Crystal record: Cd4HgS5 (Imm2)

The starting structure is that of CdS (F-43m), with 1/5 of the Cd replaced by Hg in one ordered arrangement.

The DFT code relaxed the cell in PBEsol, with the DFT code's soft PAW datasets, plane waves to 420 eV, Gaussian smearing of 0.02 eV. That geometry also served for the hybrid HSE06+D3(BJ). A copy was also relaxed with the machine-learned potential PET-MAD-S 1.6+D3(BJ).

Computing times, on virtual CPUs of a shared Intel Xeon (Granite Rapids) server
Method | k-points | One run
PBEsol | 6×6×6 | 2.9 min on 1 CPU
r2SCAN+rVV10 | 6×6×6 | 2 min on 2 CPUs
HSE06+D3(BJ) | 3×3×3 | 4 min on 2 CPUs
PET-MAD-S 1.6+D3(BJ) | n/a | under 1 s on 1 CPU
One run is the wall time to compute the 10-atom cell from scratch, at fixed geometry with those k-points, plus any analysis of its bands, orbitals and charges, which differs between methods.

Spin-orbit coupling is left out of the properties listed below, though the crystal holds Hg. The formation energy's elemental references include the S8 molecule.

Property | PBEsol | HSE06+D3(BJ) | PET-MAD-S 1.6+D3(BJ)
Band gap (eV) | 0.63 | 1.76 | n/a
Formation energy (eV/atom) | −0.554 | n/a | −0.736
Volume per atom (Å³) | 24.83 | n/a | 25.14
Bulk modulus (GPa) | 61 | n/a | 61
Harmonic-mean electron mass (m_e) | 0.082 | n/a | n/a

In PBEsol the gap is direct; the valence edge is mainly S p; the conduction edge is mainly Cd s and S s.

At 0 K, PBEsol finds no imaginary vibration at the zone centre.

The crystal is orthorhombic (Imm2). Its primitive cell in extended XYZ format, in Å:
10
Lattice="2.0647 -10.3128 2.9148 -2.0647 10.3128 2.9148 -2.0647 -10.3128 -2.9148" pbc="T T T"
S 0 -14.44 1.461
S 0 -2.081 1.466
S 0 -10.313 1.435
S -2.065 -8.232 -1.448
S 0 -6.186 1.461
Cd -2.065 2.071 2.914
Cd -2.065 -6.182 2.911
Cd -2.065 6.182 2.911
Cd -2.065 -2.071 2.914
Hg 0 0 0.005